Computed properties of RbAg3C2O6 (P-3m1)

RbAg3C2O6 was built from Na2CO3 (P63/mmc) by replacing 75% of the Na by Li in an ordered pattern, then replacing Na by Rb, then replacing Li by Ag.

Method
r2SCAN: meta-GGA DFT (our DFT code), gave the structure
G0W0@HSE06: many-body GW (VASP), at the r2SCAN geometry
PBEsol: plane-wave DFT (our DFT code), relaxed for itself

Computing times, on virtual CPUs of a shared Intel Xeon server
Method | k-points | One run
r2SCAN (our DFT code) | 5×5×3 | 78 s on 1 CPU
r2SCAN (VASP) | 5×5×3 | not given
PBEsol (our DFT code) | 5×5×3 | 56 s on 1 CPU
rSCAN (Quantum ESPRESSO) | 5×5×3 | not given
TASK (VASP) | 5×5×3 | not given
HSE06 (VASP) | 3×3×2 | not given
HSEsol (VASP) | 3×3×2 | not given
G0W0@HSE06 (VASP) | 3×3×2 | not given
evGW@r2SCAN (VASP) | 3×3×2 | not given
G0W0+BSE (VASP) | 6×6×3 | not given
One run is the wall time to compute the 12-atom cell from scratch, at fixed geometry with those k-points, plus any analysis of its bands, orbitals and charges, which differs between methods. The time of a method with +BSE in its name includes its semilocal bands and screening, but not the run whose gap it borrows.

A machine-learned potential finds that this structure, once disturbed, distorts and gains at least 74 meV per atom. The G0W0@HSE06 k-mesh misses a band edge, which was reached by a step of 0.11 eV along the r2SCAN bands. The formation energy's elemental references include diamond-cubic C.

Structure
data_RbAg3C2O6
_symmetry_space_group_name_H-M 'P-3m1'
_symmetry_Int_Tables_number 164
_cell_length_a 5.18
_cell_length_b 5.18
_cell_length_c 8.015
_cell_angle_alpha 90
_cell_angle_beta 90
_cell_angle_gamma 120
loop_
_atom_site_label
_atom_site_fract_x
_atom_site_fract_y
_atom_site_fract_z
C1 0.6667 0.3333 0.2164
O1 0.3798 0.1899 0.218
Ag1 0.3333 0.6667 0.1848
Rb1 0 0 0.5
Ag2 0 0 0

Properties
Method | Band gap (eV) | Formation energy (eV/atom) | Volume per atom (Å³) | Harmonic-mean electron mass (m_e)
r2SCAN | 1.16 | −1.040 | 15.52 | 0.531
G0W0@HSE06 | 3.06 | n/a | n/a | n/a
PBEsol | 0.64 | −0.920 | 15.25 | 0.517

In r2SCAN the gap is indirect; the valence edge is mainly O p and Ag d. evGW@r2SCAN tends to overestimate gaps. The self-consistent evGW@r2SCAN in the program VASP gives a band gap of 3.31 eV. Excitons were added by the Bethe-Salpeter equation (G0W0+BSE, in VASP), on r2SCAN bands moved rigidly to the gap of G0W0@HSE06. In tests, such excitons' binding energies lay 10 to 90% above those of published calculations. The ions are held still. In a polar crystal their screening weakens the real binding, at times severalfold if it is well under 1 eV. The equation's k-mesh and limited bands can put its refractive index 5% off, or 10% near the absorption edge. Too narrow a borrowed gap puts the excitons too low by as much, and an index too high. In G0W0+BSE, the lowest direct exciton's binding energy is 0.79 eV and the mean refractive index at 589 nm is 1.84. The binding energy counts from the smallest direct gap, and that exciton is dark or weak.

Stability
At 0 K, PBEsol finds it unstable, with imaginary vibration at the zone centre (down to 250i cm⁻¹).